Relaxed structures: SnSi3CGe3

In SnSi3CGe3, every Si atom was replaced by Ti, V, Mo or Pb. Each began in the structure of SnSi3CGe3, and the atoms and the lattice relaxed within its symmetry.

SnSi3CGe3 (P3m1), relaxed in rMS-RPBEl (VASP):
{"group": "P3m1", "cell": {"a": 3.831, "c": 12.671}, "sites": [["C", "1a", 0, 0, 0.518], ["Ge", "1a", 0, 0, 0.9948], ["Ge", "1b", "1/3", "2/3", 0.2509], ["Ge", "1b", "1/3", "2/3", 0.7401], ["Si", "1a", 0, 0, 0.1854], ["Si", "1a", 0, 0, 0.6697], ["Si", "1b", "1/3", "2/3", 0.9291], ["Sn", "1b", "1/3", "2/3", 0.462]]}

SnSi3CGe3 (P3m1), relaxed in HSE06 (our DFT code):
{"group": "P3m1", "cell": {"a": 3.81, "c": 12.648}, "sites": [["C", "1a", 0, 0, 0.517], ["Ge", "1a", 0, 0, 0.9957], ["Ge", "1b", "1/3", "2/3", 0.2529], ["Ge", "1b", "1/3", "2/3", 0.7391], ["Si", "1a", 0, 0, 0.1861], ["Si", "1a", 0, 0, 0.6682], ["Si", "1b", "1/3", "2/3", 0.9286], ["Sn", "1b", "1/3", "2/3", 0.4625]]}

SnTi3CGe3 (P3m1), unstable to distortion according to a learned potential, relaxed in PBEsol (our DFT code):
{"group": "P3m1", "cell": {"a": 3.149, "c": 16.852}, "sites": [["C", "1a", 0, 0, 0.513], ["Ge", "1a", 0, 0, 0.0273], ["Ge", "1b", "1/3", "2/3", 0.2942], ["Ge", "1b", "1/3", "2/3", 0.7536], ["Sn", "1b", "1/3", "2/3", 0.4528], ["Ti", "1a", 0, 0, 0.1779], ["Ti", "1a", 0, 0, 0.6277], ["Ti", "1b", "1/3", "2/3", 0.9036]]}

SnTi3CGe3 (P3m1), unstable to distortion according to a learned potential, relaxed in rMS-RPBEl (VASP):
{"group": "P3m1", "cell": {"a": 3.179, "c": 17.043}, "sites": [["C", "1a", 0, 0, 0.5119], ["Ge", "1a", 0, 0, 0.0277], ["Ge", "1b", "1/3", "2/3", 0.2951], ["Ge", "1b", "1/3", "2/3", 0.7536], ["Sn", "1b", "1/3", "2/3", 0.4526], ["Ti", "1a", 0, 0, 0.1781], ["Ti", "1a", 0, 0, 0.6274], ["Ti", "1b", "1/3", "2/3", 0.9036]]}

SnTi3CGe3 (P3m1), unstable to distortion according to a learned potential, relaxed in HSE06 (our DFT code):
{"group": "P3m1", "cell": {"a": 3.169, "c": 16.904}, "sites": [["C", "1a", 0, 0, 0.5109], ["Ge", "1a", 0, 0, 0.0274], ["Ge", "1b", "1/3", "2/3", 0.2966], ["Ge", "1b", "1/3", "2/3", 0.7531], ["Sn", "1b", "1/3", "2/3", 0.4545], ["Ti", "1a", 0, 0, 0.178], ["Ti", "1a", 0, 0, 0.6263], ["Ti", "1b", "1/3", "2/3", 0.9032]]}

SnPb3CGe3 (P3m1), relaxed in PBEsol (our DFT code):
{"group": "P3m1", "cell": {"a": 4.207, "c": 14.181}, "sites": [["C", "1a", 0, 0, 0.4949], ["Ge", "1a", 0, 0, 0.0045], ["Ge", "1b", "1/3", "2/3", 0.2719], ["Ge", "1b", "1/3", "2/3", 0.7365], ["Pb", "1a", 0, 0, 0.196], ["Pb", "1a", 0, 0, 0.6584], ["Pb", "1b", "1/3", "2/3", 0.9277], ["Sn", "1b", "1/3", "2/3", 0.4602]]}

SnPb3CGe3 (P3m1), relaxed in rMS-RPBEl (VASP):
{"group": "P3m1", "cell": {"a": 4.271, "c": 14.235}, "sites": [["C", "1a", 0, 0, 0.4951], ["Ge", "1a", 0, 0, 0.0045], ["Ge", "1b", "1/3", "2/3", 0.269], ["Ge", "1b", "1/3", "2/3", 0.7366], ["Pb", "1a", 0, 0, 0.1964], ["Pb", "1a", 0, 0, 0.6601], ["Pb", "1b", "1/3", "2/3", 0.9291], ["Sn", "1b", "1/3", "2/3", 0.4592]]}

SnPb3CGe3 (P3m1), relaxed in HSE06 (our DFT code):
{"group": "P3m1", "cell": {"a": 4.231, "c": 14.105}, "sites": [["C", "1a", 0, 0, 0.4964], ["Ge", "1a", 0, 0, 0.0034], ["Ge", "1b", "1/3", "2/3", 0.2696], ["Ge", "1b", "1/3", "2/3", 0.7363], ["Pb", "1a", 0, 0, 0.1962], ["Pb", "1a", 0, 0, 0.6602], ["Pb", "1b", "1/3", "2/3", 0.9281], ["Sn", "1b", "1/3", "2/3", 0.4598]]}

SnV3CGe3 (P3m1), held on the lattice of SnSi3CGe3, spin-polarized, relaxed in r2SCAN (our DFT code):
{"group": "P3m1", "cell": {"a": 3.812, "c": 12.65}, "sites": [["C", "1a", 0, 0, 0.5111], ["Ge", "1a", 0, 0, 0.9992], ["Ge", "1b", "1/3", "2/3", 0.2656], ["Ge", "1b", "1/3", "2/3", 0.734], ["Sn", "1b", "1/3", "2/3", 0.4719], ["V", "1a", 0, 0, 0.1871], ["V", "1a", 0, 0, 0.6567], ["V", "1b", "1/3", "2/3", 0.9245]]}

SnV3CGe3 (P3m1), held on the lattice of SnSi3CGe3, spin-polarized, relaxed in PBEsol (our DFT code):
{"group": "P3m1", "cell": {"a": 3.805, "c": 12.634}, "sites": [["C", "1a", 0, 0, 0.5131], ["Ge", "1a", 0, 0, 0.9967], ["Ge", "1b", "1/3", "2/3", 0.2625], ["Ge", "1b", "1/3", "2/3", 0.7365], ["Sn", "1b", "1/3", "2/3", 0.4745], ["V", "1a", 0, 0, 0.1821], ["V", "1a", 0, 0, 0.6592], ["V", "1b", "1/3", "2/3", 0.9254]]}

SnV3CGe3 (P3m1), held on the lattice of SnSi3CGe3, spin-polarized, relaxed in HSE06 (our DFT code):
{"group": "P3m1", "cell": {"a": 3.81, "c": 12.648}, "sites": [["C", "1a", 0, 0, 0.5089], ["Ge", "1a", 0, 0, 0.0004], ["Ge", "1b", "1/3", "2/3", 0.2694], ["Ge", "1b", "1/3", "2/3", 0.7309], ["Sn", "1b", "1/3", "2/3", 0.4761], ["V", "1a", 0, 0, 0.1861], ["V", "1a", 0, 0, 0.6529], ["V", "1b", "1/3", "2/3", 0.9255]]}
